Relaxed structures: RbAgF3

In RbAgF3, one Rb atom in 6 was replaced by K, Cs or Ba. All runs used one cell of 30 atoms, in which the atoms and the lattice relaxed.

RbAgF3 (I4/mcm), relaxed in PBEsol (Quantum ESPRESSO):
{"group": "I4/mcm", "cell": {"a": 6.16, "c": 8.646}, "sites": [["Ag", "4d", 0, 0.5, 0], ["F", "4b", 0, 0.5, 0.25], ["F", "8h", 0.2448, 0.2552, 0], ["Rb", "4a", 0, 0, 0.25]]}

K substituting for Rb in RbAgF3 (I4/mcm), 1 in 6, relaxed in PBEsol (Quantum ESPRESSO):
{"group": "I422", "cell": {"a": 6.15, "c": 25.917}, "sites": [["Ag", "4d", 0, 0.5, 0.25], ["Ag", "8f", 0, 0.5, 0.0829], ["F", "4c", 0, 0.5, 0], ["F", "8f", 0, 0.5, 0.1662], ["F", "8j", 0.2465, 0.2535, 0.25], ["F", "16k", 0.2441, 0.2518, 0.5823], ["K", "2b", 0, 0, 0.5], ["Rb", "2a", 0, 0, 0], ["Rb", "4e", 0, 0, 0.1668], ["Rb", "4e", 0, 0, 0.3337]]}

Cs substituting for Rb in RbAgF3 (I4/mcm), 1 in 6, relaxed in PBEsol (Quantum ESPRESSO):
{"group": "I422", "cell": {"a": 6.178, "c": 25.97}, "sites": [["Ag", "4d", 0, 0.5, 0.25], ["Ag", "8f", 0, 0.5, 0.084], ["Cs", "2b", 0, 0, 0.5], ["F", "4c", 0, 0.5, 0], ["F", "8f", 0, 0.5, 0.1673], ["F", "8j", 0.2417, 0.2583, 0.25], ["F", "16k", 0.2407, 0.253, 0.915], ["Rb", "2a", 0, 0, 0], ["Rb", "4e", 0, 0, 0.1666], ["Rb", "4e", 0, 0, 0.3329]]}

Ba substituting for Rb in RbAgF3 (I4/mcm), 1 in 6, relaxed in PBEsol (Quantum ESPRESSO):
30
Lattice="0.0141 6.1759 0.0219 6.2057 0.0141 -0.0009 -3.1082 -3.1408 -13.0327" pbc="T T T"
Ag 3.098 -0.066 -13.02
Ag -0.007 3.025 -13.007
F 1.686 -1.75 -12.926
F -1.695 1.607 -12.773
F -1.631 -1.683 -12.616
Rb -0.028 -0.076 -10.854
F 2.867 0.181 -10.85
Ba 3.037 2.948 -10.865
F 0.327 2.943 -10.837
F -1.811 -1.802 -9.086
F -1.51 1.474 -8.923
F 1.437 -1.455 -8.686
Ag 3.092 -0.012 -8.682
Ag -0.011 3.08 -8.674
F 1.774 1.768 -8.621
F 3.28 -0.088 -6.521
Rb 3.114 3.114 -6.451
F -0.174 3.15 -6.507
Rb 0.024 0.007 -6.432
F 1.567 1.541 -4.488
F 1.57 4.624 -4.375
Ag 3.111 0.001 -4.343
F 4.665 1.548 -4.281
Ag 0.016 3.077 -4.331
F 4.675 4.638 -4.178
Rb 3.131 3.09 -2.268
Rb -0.005 -0.021 -2.221
F 2.926 0.084 -2.165
F 0.189 2.973 -2.154
F 4.667 4.633 -0.113
